Relaxed structures: BaSrZr2O6

Biaxial strain was applied to BaSrZr2O6 in the (001) plane. Positive strain is tensile. Indices refer to the conventional cell of the ordered crystal (Amm2). On the cubic axes of the simpler crystal in which Sr and Ba aren't told apart, (001) is of the type {110}. The atoms and the rest of the lattice relaxed, so that the only stress is the imposed one.

BaSrZr2O6 (Amm2), unstable to distortion according to a learned potential, relaxed in LDA (Quantum ESPRESSO):
{"group": "Amm2", "cell": {"a": 8.241, "b": 5.83, "c": 5.852}, "sites": [["Ba", "2a", 0, 0, 0.9994], ["O", "2a", 0, 0, 0.5109], ["O", "2b", 0.5, 0, 0.5241], ["O", "8f", 0.2562, 0.2449, 0.7624], ["Sr", "2b", 0.5, 0, 0.9726], ["Zr", "4c", 0.253, 0, 0.5007]]}

BaSrZr2O6 (Amm2), -0.5% biaxial strain in the (001) plane, relaxed in LDA (Quantum ESPRESSO):
{"group": "Amm2", "cell": {"a": 8.2, "b": 5.801, "c": 5.877}, "sites": [["Ba", "2a", 0, 0, 0.9989], ["O", "2a", 0, 0, 0.5126], ["O", "2b", 0.5, 0, 0.5262], ["O", "8f", 0.2563, 0.2452, 0.7621], ["Sr", "2b", 0.5, 0, 0.9712], ["Zr", "4c", 0.2529, 0, 0.5003]]}

BaSrZr2O6 (Amm2), -1% biaxial strain in the (001) plane, relaxed in LDA (Quantum ESPRESSO):
{"group": "Amm2", "cell": {"a": 8.158, "b": 5.771, "c": 5.901}, "sites": [["Ba", "2a", 0, 0, 0.9982], ["O", "2a", 0, 0, 0.5146], ["O", "2b", 0.5, 0, 0.5286], ["O", "8f", 0.2562, 0.2454, 0.7618], ["Sr", "2b", 0.5, 0, 0.9696], ["Zr", "4c", 0.2529, 0, 0.4997]]}

BaSrZr2O6 (Amm2), -1.5% biaxial strain in the (001) plane, relaxed in LDA (Quantum ESPRESSO):
{"group": "Amm2", "cell": {"a": 8.117, "b": 5.742, "c": 5.926}, "sites": [["Ba", "2a", 0, 0, 0.9974], ["O", "2a", 0, 0, 0.517], ["O", "2b", 0.5, 0, 0.5312], ["O", "8f", 0.2562, 0.2457, 0.7616], ["Sr", "2b", 0.5, 0, 0.9679], ["Zr", "4c", 0.2529, 0, 0.499]]}

BaSrZr2O6 (Amm2), -1.5% biaxial strain in the (001) plane, other dimensions held, relaxed in LDA (Quantum ESPRESSO):
{"group": "Amm2", "cell": {"a": 8.117, "b": 5.742, "c": 5.853}, "sites": [["Ba", "2a", 0, 0, 0.9994], ["O", "2a", 0, 0, 0.5144], ["O", "2b", 0.5, 0, 0.5278], ["O", "8f", 0.2567, 0.246, 0.7604], ["Sr", "2b", 0.5, 0, 0.9747], ["Zr", "4c", 0.253, 0, 0.4999]]}
